Relaxed structures: InGaAl2P4

In InGaAl2P4, one Ga atom in 4 was replaced by Si or Ru. All runs used one cell of 32 atoms, in which the atoms and the lattice relaxed.

InGaAl2P4 (Pmm2), relaxed in r2SCAN+rVV10:
{"group": "Pmm2", "cell": {"a": 3.928, "b": 7.882, "c": 5.553}, "sites": [["Al", "2g", 0, 0.2582, 0.9996], ["Ga", "1d", 0.5, 0.5, 0.4988], ["In", "1c", 0.5, 0, 0.4991], ["P", "1a", 0, 0, 0.7825], ["P", "1b", 0, 0.5, 0.7418], ["P", "2h", 0.5, 0.264, 0.2392]]}

Si substituting for Ga in InGaAl2P4 (Pmm2), 1 in 4, relaxed in r2SCAN:
{"group": "Fmm2", "cell": {"a": 15.736, "b": 15.763, "c": 11.083}, "sites": [["Al", "16e", 0.1192, 0.126, 0.8758], ["Al", "16e", 0.1214, 0.1237, 0.3741], ["Ga", "4a", 0, 0, 0.6251], ["Ga", "8c", 0, 0.2497, 0.6229], ["In", "8b", 0.25, 0.25, 0.1249], ["In", "8d", 0.2499, 0, 0.6266], ["P", "8c", 0, 0.1214, 0.2409], ["P", "8c", 0, 0.1255, 0.7452], ["P", "8d", 0.1141, 0, 0.9985], ["P", "8d", 0.1183, 0, 0.4945], ["P", "16e", 0.1177, 0.2489, 0.493], ["P", "16e", 0.2489, 0.1248, 0.7679], ["Si", "4a", 0, 0, 0.1244]]}

Si substituting for Ga in InGaAl2P4 (Pmm2), 1 in 4, relaxed in PBEsol:
{"group": "Fmm2", "cell": {"a": 15.694, "b": 15.726, "c": 11.051}, "sites": [["Al", "16e", 0.1191, 0.126, 0.8759], ["Al", "16e", 0.1213, 0.1236, 0.3741], ["Ga", "4a", 0, 0, 0.6253], ["Ga", "8c", 0, 0.2499, 0.6231], ["In", "8b", 0.25, 0.25, 0.1248], ["In", "8d", 0.25, 0, 0.6266], ["P", "8c", 0, 0.1214, 0.2407], ["P", "8c", 0, 0.1255, 0.7448], ["P", "8d", 0.1143, 0, 0.9985], ["P", "8d", 0.1185, 0, 0.4949], ["P", "16e", 0.1178, 0.2488, 0.4933], ["P", "16e", 0.2489, 0.1249, 0.7676], ["Si", "4a", 0, 0, 0.1244]]}

Si substituting for Ga in InGaAl2P4 (Pmm2), 1 in 4, relaxed in r2SCAN+rVV10:
{"group": "Fmm2", "cell": {"a": 15.693, "b": 15.722, "c": 11.06}, "sites": [["Al", "16e", 0.1192, 0.126, 0.8758], ["Al", "16e", 0.1213, 0.1237, 0.3742], ["Ga", "4a", 0, 0, 0.6252], ["Ga", "8c", 0, 0.2497, 0.6231], ["In", "8b", 0.25, 0.25, 0.1249], ["In", "8d", 0.2499, 0, 0.6265], ["P", "8c", 0, 0.1214, 0.2408], ["P", "8c", 0, 0.1255, 0.745], ["P", "8d", 0.1142, 0, 0.9984], ["P", "8d", 0.1183, 0, 0.4945], ["P", "16e", 0.1177, 0.2489, 0.4931], ["P", "16e", 0.2489, 0.1248, 0.7679], ["Si", "4a", 0, 0, 0.1244]]}

Ru substituting for Ga in InGaAl2P4 (Pmm2), 1 in 4, spin-polarized, relaxed in r2SCAN:
{"group": "Fmm2", "cell": {"a": 15.738, "b": 15.874, "c": 11.028}, "sites": [["Al", "16e", 0.1194, 0.1248, 0.8779], ["Al", "16e", 0.1209, 0.1249, 0.3719], ["Ga", "4a", 0, 0, 0.6237], ["Ga", "8c", 0, 0.2464, 0.6241], ["In", "8b", 0.25, 0.25, 0.126], ["In", "8d", 0.2496, 0, 0.124], ["P", "8c", 0, 0.1232, 0.7462], ["P", "8c", 0, 0.1272, 0.238], ["P", "8d", 0.1111, 0, 0.0017], ["P", "8d", 0.118, 0, 0.4916], ["P", "16e", 0.1181, 0.2489, 0.4936], ["P", "16e", 0.2484, 0.1242, 0.7666], ["Ru", "4a", 0, 0, 0.1332]]}

Ru substituting for Ga in InGaAl2P4 (Pmm2), 1 in 4, spin-polarized, relaxed in PBEsol:
{"group": "Fmm2", "cell": {"a": 15.694, "b": 15.834, "c": 10.983}, "sites": [["Al", "16e", 0.1193, 0.1246, 0.8785], ["Al", "16e", 0.1208, 0.1247, 0.3712], ["Ga", "4a", 0, 0, 0.624], ["Ga", "8c", 0, 0.2461, 0.6242], ["In", "8b", 0.25, 0.25, 0.1261], ["In", "8d", 0.2495, 0, 0.1232], ["P", "8c", 0, 0.123, 0.7464], ["P", "8c", 0, 0.1265, 0.2364], ["P", "8d", 0.11, 0, 0.0035], ["P", "8d", 0.1179, 0, 0.4916], ["P", "16e", 0.1182, 0.2487, 0.4937], ["P", "16e", 0.2483, 0.124, 0.7662], ["Ru", "4a", 0, 0, 0.1346]]}

Ru substituting for Ga in InGaAl2P4 (Pmm2), 1 in 4, spin-polarized, relaxed in r2SCAN+rVV10:
{"group": "Fmm2", "cell": {"a": 15.705, "b": 15.838, "c": 10.995}, "sites": [["Al", "16e", 0.1194, 0.1248, 0.8781], ["Al", "16e", 0.1209, 0.1249, 0.3717], ["Ga", "4a", 0, 0, 0.6238], ["Ga", "8c", 0, 0.2461, 0.6242], ["In", "8b", 0.25, 0.25, 0.1259], ["In", "8d", 0.2498, 0, 0.1237], ["P", "8c", 0, 0.1231, 0.7462], ["P", "8c", 0, 0.1274, 0.2378], ["P", "8d", 0.1112, 0, 0.002], ["P", "8d", 0.1179, 0, 0.4915], ["P", "16e", 0.118, 0.2488, 0.4936], ["P", "16e", 0.2484, 0.1242, 0.7666], ["Ru", "4a", 0, 0, 0.1334]]}
